Relaxed structures from a DFT study of Sn on As's site in AlAs (F-43m)

They can include metastable forms and reference structures, such as a clean host or a free molecule. Learned potentials proposed many of the starting structures, and made any amorphous part.

A periodic cell (Al27As26Sn, charge +2, net moment 1 μB), relaxed in HSE06:
54
Lattice="-8.5181 0 8.5181 0 8.5181 8.5181 -8.5181 8.5181 0" pbc="T T T"
Al -5.685 5.676 0.018
Al -8.494 5.676 2.831
Al -2.842 5.668 2.864
Al -0.176 3.112 2.999
Al -5.489 8.416 3.041
As -9.907 9.88 4.236
As -4.263 4.23 4.252
As -7.092 7.065 4.291
Al -2.834 2.869 5.681
Al -11.357 5.694 5.676
Al -5.652 5.667 5.676
Al -0.02 5.668 5.685
Al -8.47 8.507 5.712
Al -2.836 8.472 5.678
Al -5.652 11.341 5.722
As -7.165 4.294 7.051
As -9.948 7.124 7.089
As -4.259 7.08 7.107
As -12.8 9.881 7.124
As -7.081 9.939 7.113
As -9.92 12.746 7.111
Al -5.528 3.111 8.333
Al -0.191 8.437 8.309
Al -8.522 5.731 8.51
Al -2.826 5.669 8.493
Al -5.673 8.507 8.518
Al -8.496 11.341 8.538
Al -2.884 11.35 8.491
Al -11.326 8.509 8.564
As -9.976 4.289 9.869
As -12.751 7.071 9.942
As -7.098 7.107 9.934
As -4.268 9.942 9.923
As -7.093 12.779 9.94
As -9.946 15.599 9.943
Sn -15.592 9.738 9.953
As -9.922 9.939 9.951
As -12.747 12.793 9.997
Al -2.869 8.514 11.316
Al -5.688 11.343 11.343
Al -5.676 5.727 11.356
Al -8.516 8.507 11.358
Al -11.314 11.341 11.381
As -9.926 7.08 12.771
As -7.11 9.942 12.762
As -12.705 9.964 12.847
As -15.552 12.796 12.808
As -9.938 12.815 12.768
As -12.769 15.638 12.779
Al -8.541 11.351 14.145
Al -5.715 8.513 14.16
As -10.008 9.977 15.54
As -12.781 12.815 15.615
As -15.607 15.593 15.596

A periodic cell (Al27As26Sn, charge +1), relaxed in HSE06:
54
Lattice="-8.5181 0 8.5181 0 8.5181 8.5181 -8.5181 8.5181 0" pbc="T T T"
Al -2.836 5.663 2.85
Al -5.553 8.393 2.979
As -9.857 9.928 4.184
As -4.262 4.229 4.251
As -7.1 7.043 4.291
Al -2.839 2.851 5.677
Al -11.353 5.692 5.679
Al -5.663 5.664 5.677
Al -8.474 8.518 5.68
Al -2.836 8.489 5.677
Al -5.645 11.338 5.697
Al -8.529 14.18 5.675
As -7.167 4.316 7.055
As -4.258 7.078 7.099
As -9.961 7.157 7.078
As -7.082 9.941 7.1
As -9.93 12.746 7.101
As -12.854 9.931 7.174
Al -0.122 8.392 8.38
Al -5.653 3.122 8.48
Al -8.534 5.755 8.498
Al -5.668 8.512 8.511
Al -8.506 11.338 8.527
Al -11.356 14.18 8.502
Al -5.68 14.178 8.524
Al -11.36 8.522 8.56
As -9.966 4.308 9.869
As -12.747 7.049 9.938
As -7.095 7.119 9.936
Sn -15.608 9.745 9.932
As -4.255 9.941 9.922
As -7.097 12.767 9.937
As -9.965 15.564 9.935
As -9.935 9.942 9.952
As -12.743 12.828 10.005
Al -2.832 8.52 11.314
Al -5.685 11.338 11.345
Al -8.548 3.121 11.402
Al -5.654 5.759 11.377
Al -8.521 8.513 11.362
Al -11.344 11.34 11.383
Al -8.512 14.178 11.351
As -9.932 7.079 12.772
As -12.735 9.927 12.817
As -7.11 9.944 12.774
As -15.538 12.829 12.816
As -9.943 12.79 12.78
As -12.748 15.676 12.8
Al -5.717 8.521 14.196
Al -8.544 11.341 14.181
As -9.974 9.926 15.574
As -12.766 12.791 15.613
As -15.61 15.558 15.58
Al -11.364 11.339 17.009

A periodic cell (Al27As26Sn, net moment 1 μB), relaxed in HSE06:
54
Lattice="-8.5181 0 8.5181 0 8.5181 8.5181 -8.5181 8.5181 0" pbc="T T T"
Al -2.837 5.67 2.832
Al -5.596 8.427 2.924
As -9.915 9.939 4.234
As -4.256 4.25 4.253
As -7.099 7.061 4.281
Al -2.838 2.839 5.673
Al -11.355 5.681 5.674
Al -5.678 5.669 5.673
Al -8.499 8.515 5.671
Al -2.837 8.508 5.673
Al -8.517 14.188 5.673
As -7.131 4.296 7.064
As -9.946 7.124 7.086
As -4.256 7.086 7.09
As -12.797 9.94 7.114
As -7.092 9.938 7.093
As -9.936 12.767 7.092
Al -0.083 8.425 8.422
Al -5.641 3.002 8.469
Al -8.524 5.71 8.506
Al -11.361 8.517 8.532
Al -5.669 8.512 8.507
Al -8.515 11.35 8.514
Al -11.357 14.187 8.511
Al -5.677 14.189 8.515
As -9.96 4.293 9.901
As -12.752 7.065 9.934
As -7.095 7.111 9.933
Sn -15.616 9.848 9.931
As -9.937 9.94 9.938
As -4.256 9.939 9.928
As -7.098 12.773 9.932
As -9.962 15.579 9.93
As -12.751 12.812 9.964
Al -2.831 8.515 11.334
Al -5.678 11.351 11.349
Al -8.553 3.001 11.398
Al -5.667 5.711 11.362
Al -8.521 8.513 11.358
Al -11.356 11.344 11.366
Al -8.517 14.188 11.351
As -9.937 7.087 12.772
As -12.749 9.925 12.8
As -7.1 9.94 12.771
As -15.579 12.814 12.802
As -9.94 12.779 12.774
As -12.764 15.644 12.781
Al -5.694 8.516 14.195
Al -14.18 11.343 14.195
Al -8.53 11.344 14.19
As -9.962 9.927 15.583
As -12.771 12.779 15.61
As -15.613 15.578 15.583
Al -11.354 11.343 17.018

A periodic cell (Al27As26Sn, charge -1), relaxed in HSE06:
54
Lattice="-8.5181 0 8.5181 0 8.5181 8.5181 -8.5181 8.5181 0" pbc="T T T"
Al -5.672 2.85 2.841
Al -8.521 5.688 2.844
Al -11.351 8.515 2.842
Al -0.052 2.886 2.897
Al -5.638 8.475 2.877
As -4.253 4.273 4.259
As -7.094 7.084 4.277
As -9.963 9.939 4.286
Al -8.514 2.836 5.694
Al -2.837 2.841 5.675
Al -5.691 5.685 5.675
Al -14.192 8.516 5.682
Al -8.519 8.514 5.674
As -7.088 4.279 7.078
As -9.931 7.091 7.103
As -4.251 7.098 7.089
As -12.745 9.94 7.067
As -7.099 9.94 7.096
As -9.938 12.79 7.093
Al -11.339 2.837 8.52
Al -5.617 2.886 8.461
Al -14.19 5.69 8.514
Al -8.511 5.665 8.521
Al -11.36 8.515 8.514
Al -5.671 8.517 8.511
Al -0.037 8.473 8.479
Al -8.521 11.367 8.513
Al -11.354 14.204 8.527
As -9.954 4.281 9.945
As -12.754 7.083 9.941
As -7.095 7.101 9.937
As -9.937 9.941 9.934
As -4.255 9.94 9.939
Sn -15.614 9.957 9.935
As -12.752 12.801 9.93
As -7.097 12.786 9.937
As -9.957 15.6 9.934
Al -11.355 5.686 11.343
Al -8.521 8.517 11.361
Al -11.369 11.356 11.357
Al -14.197 14.184 11.354
As -9.941 7.099 12.782
As -12.761 9.93 12.791
As -7.093 9.94 12.776
As -15.619 12.8 12.798
As -9.933 12.767 12.778
As -12.778 15.609 12.774
Al -11.355 8.538 14.196
Al -14.194 11.356 14.184
Al -17.021 14.204 14.196
Al -11.355 14.189 14.198
As -9.948 9.928 15.603
As -12.775 12.768 15.62
As -15.617 15.601 15.595

A periodic cell (Al27As26Sn, charge +1, net moment 2 μB), relaxed in HSE06:
54
Lattice="-8.5181 0 8.5181 0 8.5181 8.5181 -8.5181 8.5181 0" pbc="T T T"
Al -5.683 5.686 0.016
Al -8.498 5.686 2.833
Al -2.838 5.672 2.85
Al -0.151 2.988 2.971
Al -5.52 8.447 3.005
As -4.257 4.25 4.257
As -7.088 7.082 4.285
As -9.95 9.893 4.278
Al -2.835 2.853 5.679
Al -11.356 5.685 5.677
Al -5.665 5.671 5.678
Al -0.007 5.673 5.681
Al -8.491 8.506 5.704
Al -2.835 8.487 5.679
Al -5.664 11.35 5.708
As -7.132 4.281 7.065
As -9.938 7.103 7.097
As -4.259 7.089 7.104
As -12.757 9.894 7.08
As -7.09 9.941 7.109
As -9.928 12.767 7.103
Al -0.159 8.468 8.347
Al -5.552 2.987 8.358
Al -8.514 5.698 8.517
Al -11.333 8.508 8.543
Al -5.675 8.512 8.518
Al -8.507 11.353 8.527
Al -2.871 11.358 8.506
Al -11.35 14.191 8.506
As -9.963 4.279 9.902
As -12.753 7.085 9.946
As -7.097 7.103 9.935
As -9.926 9.941 9.942
As -4.266 9.942 9.931
As -7.095 12.783 9.938
As -9.944 15.613 9.939
Sn -15.59 9.846 9.959
As -12.759 12.784 9.965
Al -2.862 8.513 11.337
Al -5.682 5.695 11.351
Al -8.515 8.512 11.356
Al -11.327 11.35 11.368
Al -5.681 11.356 11.351
As -9.928 7.089 12.773
As -7.101 9.943 12.764
As -12.712 9.967 12.84
As -15.584 12.785 12.796
As -9.933 12.806 12.765
As -12.777 15.618 12.772
Al -5.696 8.512 14.167
Al -8.527 11.358 14.159
As -9.999 9.98 15.55
As -12.784 12.807 15.619
As -15.611 15.611 15.602

A periodic cell (Al27As26Sn, charge +3), relaxed in DD-RSH-CAM:
54
Lattice="-8.5181 0 8.5181 0 8.5181 8.5181 -8.5181 8.5181 0" pbc="T T T"
Al -5.693 5.664 0.03
Al -8.481 5.664 2.825
Al -2.843 5.669 2.86
Al -0.289 3.156 3.104
Al -5.421 8.399 3.11
As -4.257 4.243 4.259
As -7.102 7.085 4.282
As -9.923 9.857 4.254
Al -2.834 2.863 5.681
Al -11.358 5.692 5.675
Al -5.656 5.667 5.678
Al -0.018 5.67 5.686
Al -8.47 8.507 5.736
Al -2.838 8.48 5.677
Al -5.665 11.338 5.748
As -7.174 4.277 7.063
As -9.943 7.108 7.094
As -4.257 7.085 7.105
As -12.782 9.857 7.108
As -7.087 9.938 7.127
As -9.923 12.758 7.108
Al -5.418 3.154 8.223
Al -0.271 8.43 8.228
Al -8.509 5.733 8.523
Al -2.821 5.673 8.492
Al -5.673 8.506 8.52
Al -8.499 11.346 8.535
Al -2.915 11.351 8.504
Al -11.302 8.509 8.563
As -9.968 4.275 9.858
As -12.762 7.092 9.93
As -7.098 7.116 9.935
Sn -15.59 9.596 9.947
As -9.908 9.938 9.946
As -4.281 9.941 9.93
As -7.092 12.771 9.941
As -12.757 12.775 10.007
As -9.922 15.629 9.959
Al -5.691 5.726 11.343
Al -2.891 8.516 11.32
Al -5.682 11.35 11.35
Al -8.514 8.505 11.358
Al -11.286 11.337 11.369
As -7.103 9.942 12.749
As -9.929 7.084 12.775
As -15.544 12.776 12.796
As -9.934 12.826 12.761
As -12.776 15.621 12.771
As -12.694 10.005 12.858
Al -5.713 8.513 14.136
Al -8.527 11.352 14.117
As -10.029 10.027 15.52
As -12.789 12.826 15.617
As -15.593 15.62 15.617

A periodic cell (Al27As26Sn, charge +2, net moment 1 μB), relaxed in DD-RSH-CAM:
54
Lattice="-8.5181 0 8.5181 0 8.5181 8.5181 -8.5181 8.5181 0" pbc="T T T"
Al -5.685 5.677 0.019
Al -8.494 5.676 2.831
Al -2.842 5.667 2.863
Al -0.175 3.111 2.999
Al -5.489 8.416 3.042
As -9.908 9.88 4.236
As -4.263 4.229 4.252
As -7.092 7.065 4.291
Al -2.834 2.867 5.681
Al -11.357 5.695 5.676
Al -5.652 5.666 5.676
Al -0.019 5.667 5.685
Al -8.471 8.507 5.711
Al -2.836 8.472 5.678
Al -5.652 11.341 5.722
As -7.166 4.294 7.051
As -9.948 7.125 7.088
As -4.26 7.08 7.107
As -12.799 9.881 7.123
As -7.082 9.939 7.113
As -9.92 12.746 7.111
Al -5.528 3.11 8.334
Al -0.192 8.437 8.308
Al -8.522 5.731 8.51
Al -2.826 5.668 8.493
Al -5.673 8.506 8.518
Al -8.496 11.34 8.538
Al -2.884 11.35 8.491
Al -11.327 8.51 8.563
As -9.976 4.289 9.868
As -12.75 7.071 9.942
As -7.098 7.107 9.934
As -4.268 9.942 9.923
As -7.093 12.779 9.94
As -9.946 15.599 9.944
Sn -15.593 9.744 9.952
As -9.922 9.939 9.951
As -12.747 12.793 9.998
Al -2.868 8.515 11.317
Al -5.688 11.343 11.344
Al -5.676 5.727 11.356
Al -8.516 8.507 11.358
Al -11.314 11.341 11.38
As -9.926 7.08 12.771
As -7.11 9.942 12.762
As -12.704 9.965 12.848
As -15.551 12.796 12.808
As -9.938 12.816 12.767
As -12.769 15.638 12.779
Al -8.541 11.351 14.145
Al -5.715 8.514 14.161
As -10.009 9.977 15.539
As -12.781 12.816 15.615
As -15.607 15.593 15.596

A periodic cell (Al27As26Sn, charge +1), relaxed in DD-RSH-CAM:
54
Lattice="-8.5181 0 8.5181 0 8.5181 8.5181 -8.5181 8.5181 0" pbc="T T T"
Al -2.836 5.663 2.85
Al -5.551 8.391 2.981
As -9.858 9.928 4.185
As -4.262 4.229 4.251
As -7.101 7.042 4.292
Al -2.839 2.85 5.677
Al -11.353 5.692 5.679
Al -5.663 5.663 5.677
Al -8.475 8.518 5.679
Al -2.836 8.488 5.677
Al -5.645 11.338 5.697
Al -8.529 14.179 5.675
As -7.168 4.316 7.055
As -4.259 7.078 7.099
As -9.961 7.158 7.078
As -7.082 9.941 7.1
As -9.931 12.745 7.101
As -12.853 9.931 7.173
Al -0.124 8.391 8.378
Al -5.65 3.122 8.477
Al -8.535 5.756 8.497
Al -5.668 8.512 8.511
Al -8.506 11.338 8.527
Al -2.846 11.338 8.491
Al -11.356 14.179 8.502
Al -5.68 14.178 8.524
Al -11.36 8.523 8.56
As -9.966 4.309 9.868
As -12.747 7.049 9.937
As -7.095 7.119 9.936
Sn -15.608 9.748 9.932
As -4.255 9.942 9.922
As -7.097 12.767 9.937
As -9.966 15.563 9.936
As -9.935 9.942 9.952
As -12.743 12.829 10.007
Al -2.831 8.521 11.315
Al -5.685 11.337 11.345
Al -8.55 3.121 11.404
Al -5.653 5.76 11.378
Al -8.521 8.512 11.362
Al -11.344 11.34 11.383
Al -8.512 14.178 11.351
As -9.932 7.079 12.772
As -12.734 9.927 12.818
As -7.11 9.944 12.774
As -15.537 12.83 12.816
As -9.943 12.79 12.78
As -12.748 15.677 12.801
Al -5.717 8.522 14.197
Al -8.543 11.34 14.181
As -9.975 9.927 15.574
As -12.766 12.792 15.613
As -15.609 15.557 15.579

A periodic cell (Al27As26Sn, net moment 1 μB), relaxed in DD-RSH-CAM:
54
Lattice="-8.5181 0 8.5181 0 8.5181 8.5181 -8.5181 8.5181 0" pbc="T T T"
Al -2.837 5.67 2.833
Al -5.593 8.424 2.927
As -9.916 9.938 4.235
As -4.257 4.25 4.253
As -7.099 7.06 4.281
Al -2.838 2.838 5.673
Al -11.355 5.681 5.674
Al -5.678 5.669 5.673
Al -8.499 8.515 5.671
Al -2.837 8.507 5.673
Al -8.517 14.188 5.673
As -7.132 4.297 7.063
As -9.947 7.125 7.085
As -4.257 7.086 7.09
As -12.796 9.939 7.113
As -7.092 9.938 7.094
As -9.936 12.767 7.092
Al -0.086 8.422 8.419
Al -5.637 3.004 8.466
Al -8.524 5.71 8.505
Al -11.361 8.517 8.532
Al -5.669 8.512 8.507
Al -8.515 11.35 8.514
Al -11.357 14.187 8.51
Al -5.677 14.188 8.515
As -9.961 4.293 9.9
As -12.751 7.064 9.934
As -7.095 7.111 9.933
Sn -15.616 9.85 9.931
As -9.936 9.94 9.938
As -4.256 9.939 9.928
As -7.098 12.773 9.932
As -9.963 15.579 9.931
As -12.75 12.813 9.965
Al -2.831 8.516 11.334
Al -5.678 11.351 11.349
Al -8.557 3.003 11.401
Al -5.667 5.712 11.362
Al -8.521 8.513 11.358
Al -11.356 11.344 11.366
Al -8.517 14.188 11.351
As -9.937 7.087 12.772
As -12.748 9.926 12.8
As -7.1 9.941 12.771
As -15.578 12.814 12.802
As -9.94 12.779 12.774
As -12.764 15.644 12.782
Al -5.694 8.516 14.195
Al -14.18 11.343 14.195
Al -8.53 11.343 14.189
As -9.963 9.927 15.582
As -12.771 12.779 15.61
As -15.613 15.577 15.582
Al -11.354 11.342 17.018

A periodic cell (Al27As26Sn, charge -1), relaxed in DD-RSH-CAM:
54
Lattice="-8.5181 0 8.5181 0 8.5181 8.5181 -8.5181 8.5181 0" pbc="T T T"
Al -5.672 2.85 2.841
Al -8.521 5.688 2.844
Al -11.351 8.515 2.842
Al -0.052 2.886 2.897
Al -5.638 8.475 2.877
As -4.253 4.273 4.259
As -7.094 7.084 4.277
As -9.963 9.939 4.286
Al -8.514 2.836 5.694
Al -2.837 2.841 5.675
Al -5.691 5.685 5.675
Al -14.192 8.516 5.682
Al -8.519 8.514 5.674
As -7.088 4.279 7.078
As -9.931 7.091 7.103
As -4.251 7.098 7.089
As -12.745 9.94 7.067
As -7.099 9.94 7.096
As -9.938 12.79 7.093
Al -11.339 2.837 8.52
Al -5.617 2.886 8.461
Al -14.19 5.69 8.514
Al -8.511 5.665 8.521
Al -11.36 8.515 8.514
Al -5.671 8.517 8.511
Al -0.037 8.473 8.479
Al -8.521 11.367 8.513
Al -11.354 14.204 8.527
As -9.954 4.281 9.945
As -12.754 7.083 9.941
As -7.095 7.101 9.937
As -9.937 9.941 9.934
As -4.255 9.94 9.939
Sn -15.614 9.957 9.935
As -12.752 12.801 9.93
As -7.097 12.786 9.937
As -9.957 15.6 9.934
Al -11.355 5.686 11.343
Al -8.521 8.517 11.361
Al -11.369 11.356 11.357
Al -14.197 14.184 11.354
As -9.941 7.099 12.782
As -12.761 9.93 12.791
As -7.093 9.94 12.776
As -15.619 12.8 12.798
As -9.933 12.767 12.778
As -12.778 15.609 12.774
Al -11.355 8.538 14.196
Al -14.194 11.356 14.184
Al -17.021 14.204 14.196
Al -11.355 14.189 14.198
As -9.948 9.928 15.603
As -12.775 12.768 15.62
As -15.617 15.601 15.595

A periodic cell (Al27As26Sn, charge +1, net moment 2 μB), relaxed in DD-RSH-CAM:
54
Lattice="-8.5181 0 8.5181 0 8.5181 8.5181 -8.5181 8.5181 0" pbc="T T T"
Al -5.683 5.687 0.017
Al -8.497 5.686 2.833
Al -2.838 5.671 2.85
Al -0.152 2.989 2.972
Al -5.518 8.446 3.006
As -4.257 4.25 4.257
As -7.089 7.082 4.285
As -9.951 9.892 4.278
Al -2.835 2.853 5.679
Al -11.356 5.685 5.677
Al -5.665 5.671 5.678
Al -8.491 8.506 5.704
Al -2.835 8.487 5.679
Al -5.664 11.35 5.708
Al -8.524 14.19 5.681
As -7.133 4.281 7.065
As -9.939 7.103 7.097
As -4.259 7.089 7.104
As -12.757 9.893 7.079
As -7.09 9.941 7.109
As -9.928 12.767 7.103
Al -0.161 8.467 8.345
Al -5.551 2.988 8.357
Al -8.514 5.698 8.517
Al -11.333 8.508 8.543
Al -5.675 8.511 8.518
Al -8.506 11.353 8.527
Al -2.871 11.358 8.506
Al -11.35 14.19 8.506
As -9.963 4.279 9.901
As -12.752 7.085 9.945
As -7.097 7.103 9.935
As -9.926 9.941 9.942
As -4.266 9.942 9.931
As -7.095 12.783 9.938
As -9.944 15.613 9.939
Sn -15.591 9.85 9.959
As -12.758 12.784 9.966
Al -2.862 8.513 11.337
Al -5.682 5.695 11.351
Al -8.515 8.512 11.356
Al -11.327 11.35 11.368
Al -5.681 11.356 11.351
As -9.928 7.089 12.773
As -7.101 9.943 12.764
As -12.711 9.968 12.84
As -15.583 12.785 12.797
As -9.933 12.807 12.765
As -12.777 15.618 12.772
Al -5.696 8.512 14.167
Al -8.527 11.358 14.159
As -9.999 9.981 15.55
As -12.784 12.807 15.619
As -15.611 15.61 15.602

A periodic cell (Al27As26Sn, atomic moments summing to 0.5 μB), relaxed in r2SCAN:
54
Lattice="-8.5181 0 8.5181 0 8.5181 8.5181 -8.5181 8.5181 0" pbc="T T T"
Al -5.613 8.434 2.914
As -9.925 9.94 4.24
As -4.258 4.257 4.255
As -7.105 7.064 4.284
Al -2.842 2.842 5.673
Al -5.685 5.672 5.676
Al -8.506 8.52 5.672
Al -5.669 11.344 5.678
As -7.135 4.292 7.069
As -9.949 7.122 7.082
As -4.258 7.09 7.088
As -12.793 9.938 7.106
As -7.098 9.94 7.098
As -9.944 12.774 7.09
Al -0.067 8.433 8.431
Al -5.643 2.984 8.461
Al -8.53 5.708 8.508
Al -2.845 5.673 8.515
Al -11.365 8.515 8.528
Al -5.671 8.515 8.508
Al -8.524 11.355 8.513
Al -5.68 14.192 8.518
As -9.958 4.287 9.909
As -12.754 7.068 9.936
As -7.1 7.111 9.932
Sn -15.622 9.874 9.935
As -9.944 9.94 9.935
As -4.257 9.939 9.93
As -7.101 12.772 9.932
As -9.966 15.585 9.928
As -12.762 12.805 9.957
Al -11.356 5.673 11.348
Al -2.833 8.517 11.337
Al -8.519 14.192 11.347
Al -8.555 2.987 11.402
Al -5.67 5.71 11.359
Al -8.53 8.514 11.357
Al -11.362 11.346 11.361
Al -5.677 11.355 11.351
As -9.945 7.09 12.776
As -12.76 9.928 12.792
As -7.103 9.939 12.766
As -15.584 12.812 12.798
As -9.94 12.779 12.77
As -12.767 15.641 12.783
Al -8.518 5.672 14.189
Al -11.359 8.521 14.192
Al -5.695 8.519 14.193
Al -8.53 11.343 14.187
Al -11.358 14.194 14.192
As -9.957 9.928 15.592
As -12.777 12.778 15.613
As -15.613 15.579 15.579
Al -11.355 11.346 17.023
